Crystal record: HfW2Ge3Si3 (I4mm)

This crystal was built from VW2Ge3Si3 (I4mm; itself made from WSi2 by substitution) by replacing V by Hf.

How was it computed?
r2SCAN: meta-GGA DFT (VASP), gave the structure
PBEsol: plane-wave DFT (Quantum ESPRESSO), relaxed for itself
PET-OMat-S: machine-learned potential, relaxed for itself
optB88-vdW: plane-wave DFT (VASP), relaxed for itself

Computing times, on virtual CPUs of a shared Intel Xeon server
Method | k-points | One run
r2SCAN (VASP) | 9×9×9 | not given
PBEsol (Quantum ESPRESSO) | 9×9×9 | 6.4 min on 8 CPUs
optB88-vdW (VASP) | 9×9×9 | not given
MS2 (VASP) | 9×9×9 | not given
PET-OMat-S | n/a | under 1 s on 1 CPU
One run is the wall time to compute the 9-atom cell from scratch, at fixed geometry with those k-points, plus any analysis of its bands, orbitals and charges, which differs between methods.

The density of states is a broadened average over interpolated bands, and can be 20% or more from the value at the Fermi level itself.

What does the calculation predict?
Property | r2SCAN | PBEsol | PET-OMat-S | optB88-vdW
Formation energy (eV/atom) | −0.133 | −0.282 | −0.163 | −0.075
Volume per atom (Å³) | 15.00 | 14.84 | 15.31 | 15.55
Bulk modulus (GPa) | n/a | n/a | 161 | n/a
Density of states at E_F (states/eV per atom) | 0.22 | 0.24 | n/a | 0.26

It has no band gap in r2SCAN, and the states at the Fermi level are mainly W d and Hf d.

What is known of its stability?
At 0 K, PET-OMat-S finds no imaginary vibration in a supercell of 36 atoms.

Where are the atoms?
data_HfW2Ge3Si3
_symmetry_space_group_name_H-M 'I4mm'
_symmetry_Int_Tables_number 107
_cell_length_a 3.286
_cell_length_b 3.286
_cell_length_c 25.005
_cell_angle_alpha 90
_cell_angle_beta 90
_cell_angle_gamma 90
loop_
_atom_site_label
_atom_site_fract_x
_atom_site_fract_y
_atom_site_fract_z
Si1 0 0 0.1126
Si2 0 0 0.2151
Si3 0 0 0.8965
Hf1 0 0 0.3339
Ge1 0 0 0.7699
Ge2 0 0 0.4484
Ge3 0 0 0.5565
W1 0 0 0.0037
W2 0 0 0.6634